Pd6In3Mg2Ga (Cmmm)

Pd6In3Mg2Ga was built from Pd2InAl (P4/mmm) by replacing Al by Hf, then replacing 33.3% of the Hf by Ga in an ordered pattern, then replacing Hf by Mg.

Method
r2SCAN: meta-GGA DFT, gave the structure
HSE12s: hybrid DFT, relaxed for itself
PBEsol: plane-wave DFT, relaxed for itself
SevenNet-l3i5: machine-learned potential, relaxed for itself

Computing times, on virtual CPUs of a shared AMD EPYC server
Method | k-points | One run
r2SCAN | 7×5×7 | 1.7 min on 1 CPU
PBEsol | 7×5×7 | 59 s on 1 CPU
r2SCAN+SOC | 7×5×7 | 69 s on 4 CPUs
HSE12s | 7×5×7 | 47 s on 12 CPUs
SevenNet-l3i5 | n/a | under 1 s on 1 CPU
One run is the wall time to compute the 12-atom cell from scratch, at fixed geometry with those k-points, plus any analysis of its bands, orbitals and charges, which differs between methods.

HSE12s tends to make a metal's bands too wide and its moments too large, so a GGA is often nearer to measurement. HSE12s is a refit of the screened hybrid HSE06, with more exact exchange of half the range. The density of states is a broadened average over interpolated bands, and can be 20% or more from the value at the Fermi level itself.

Structure
The crystal is orthorhombic, Cmmm (No. 65), with a = 4.500 Å, b = 13.537 Å, c = 6.442 Å. Its sites are Ga 2c (0, 1/2, 1/2); Mg 4j (0, 0.1686, 1/2); Pd 4k (0, 0, 0.264), 8n (0, 0.3397, 0.261); In 2b (0, 1/2, 0), 4i (0, 0.1693, 0).

Properties
Property | r2SCAN | HSE12s | PBEsol | SevenNet-l3i5
Formation energy (eV/atom) | −0.644 | n/a | −0.622 | −0.623
Volume per atom (Å³) | 16.35 | 16.40 | 16.10 | 16.93
Bulk modulus (GPa) | n/a | n/a | 130 | 120
Density of states within 0.4 eV of E_F (states/eV per atom) | 0.36 | 0.31 | 0.38 | n/a
Highest phonon at Γ (cm⁻¹) | 278 | n/a | 285 | 253

It has no band gap in r2SCAN. It has none in HSE12s either.

Stability
At 0 K, r2SCAN finds no imaginary vibration at the zone centre.